Trigonal Al6N5As from first principles

Al6N5As was derived from Al6N5P (P3m1; itself made from AlN by substitution) by replacing P by As.

Method
Structure relaxed by PBEsol in the program VASP. Relaxed separately: the machine-learned potential PET-MAD-S 1.6.

Computing times, on virtual CPUs of a shared server
Method | k-points | One run
PBEsol (VASP) | 11×11×2 | 2.4 min on 1 CPU
PET-MAD-S 1.6 | n/a | under 1 s on 1 CPU
One run is the wall time to compute the 12-atom cell from scratch, at fixed geometry with those k-points, plus any analysis of its bands, orbitals and charges, which differs between methods.

A machine-learned potential finds that this structure, once disturbed, distorts and gains at least 37 meV per atom. The density of states is a broadened average over interpolated bands, and can be 20% or more from the value at the Fermi level itself.

Structure
Trigonal, P3m1 (No. 156), with a = 3.073 Å, c = 17.987 Å
N 1b (1/3, 2/3, 0.7068), 1c (2/3, 1/3, 0.8464), 1b (1/3, 2/3, 0.4274), 1c (2/3, 1/3, 0.5671), 1b (1/3, 2/3, 0.9857)
Al 1b (1/3, 2/3, 0.8123), 1c (2/3, 1/3, 0.6726), 1b (1/3, 2/3, 0.5330), 1c (2/3, 1/3, 0.3926), 1b (1/3, 2/3, 0.0929), 1c (2/3, 1/3, 0.9518)
As 1c (2/3, 1/3, 0.2513)

Properties
Formation energy (eV/atom): PBEsol gives −1.159, PET-MAD-S 1.6 gives −1.256
Volume per atom (Å³): PBEsol gives 12.26, PET-MAD-S 1.6 gives 12.22
Density of states within 0.4 eV of E_F (states/eV per atom): PBEsol gives 0.10

It has no band gap in PBEsol.

Stability
At 0 K, PET-MAD-S 1.6 finds it unstable against strain.